Crystal record: RhAgCuAl5 (P3m1)

This crystal was derived from IrAgCuAl5 (P3m1; itself made from IrAl3 by substitution) by replacing Ir by Rh.

Method
The geometry is from r2SCAN (VASP, 500 eV cutoff) under symmetry constraints. Single-point runs followed with the hybrid M06-SX (VASP). Values from the machine-learned potential MACE-MPA-0 follow a separate relaxation.

Computing times, on virtual CPUs of a shared Intel Xeon server
Method | k-points | One run
r2SCAN (VASP) | 9×9×4 | not given
r2SCAN (GPAW) | 9×9×4 | 2.6 min on 8 CPUs
OFR2 (VASP) | 9×9×4 | not given
HSE06 (VASP) | 8×8×4 | not given
M06-SX (VASP) | 8×8×4 | not given
MACE-MPA-0 | n/a | under 1 s on 1 CPU
PBEsol+DMFT (w2dynamics) | 10×10×6 | not given
One run is the wall time to compute the 8-atom cell from scratch, at fixed geometry with those k-points, plus any analysis of its bands, orbitals and charges, which differs between methods. HSE06 (VASP) takes its exact exchange from every second k-point along each axis. M06-SX (VASP) takes its exact exchange from every second k-point along each axis. DMFT's k-points and times are for primitive cells, which can have fewer atoms, and one run covers its bands and all the iterations of its loop.

M06-SX tends to make a metal's bands too wide and its moments too large, so a GGA is often nearer to measurement. M06-SX is a screened hybrid meta-GGA of the Minnesota family, meant for both molecules and solids. The density of states is a broadened average over interpolated bands, and can be 20% or more from the value at the Fermi level itself.

Structure
data_RhAgCuAl5
_symmetry_space_group_name_H-M 'P3m1'
_symmetry_Int_Tables_number 156
_cell_length_a 4.254
_cell_length_b 4.254
_cell_length_c 7.88
_cell_angle_alpha 90
_cell_angle_beta 90
_cell_angle_gamma 120
loop_
_atom_site_label
_atom_site_fract_x
_atom_site_fract_y
_atom_site_fract_z
Al1 0 0 0.1914
Al2 0 0 0.8018
Al3 0.3333 0.6667 0.6125
Al4 0.6667 0.3333 0.0406
Al5 0.6667 0.3333 0.4188
Cu1 0.3333 0.6667 0.9302
Ag1 0.3333 0.6667 0.2752
Rh1 0.6667 0.3333 0.7294

Stability
At 0 K, MACE-MPA-0 finds almost no stiffness against one strain.

Properties
Property | Method and value
Formation energy (eV/atom) | r2SCAN gives −0.327, MACE-MPA-0 gives −0.307
Volume per atom (Å³) | r2SCAN gives 15.44, MACE-MPA-0 gives 15.74
Density of states at E_F (states/eV per atom) | r2SCAN gives 0.30, M06-SX gives 0.22

It has no band gap in r2SCAN. It has none in HSE06 or M06-SX either. Dynamical mean-field theory (PBEsol+DMFT in w2dynamics; U = 4.5 eV and J = 0.67 eV on Rh d) describes the paramagnet at 600 K. Such results depend on U and J. The paramagnet is a Fermi liquid. It has a mass enhancement of 1.0 and no large unscreened d moment.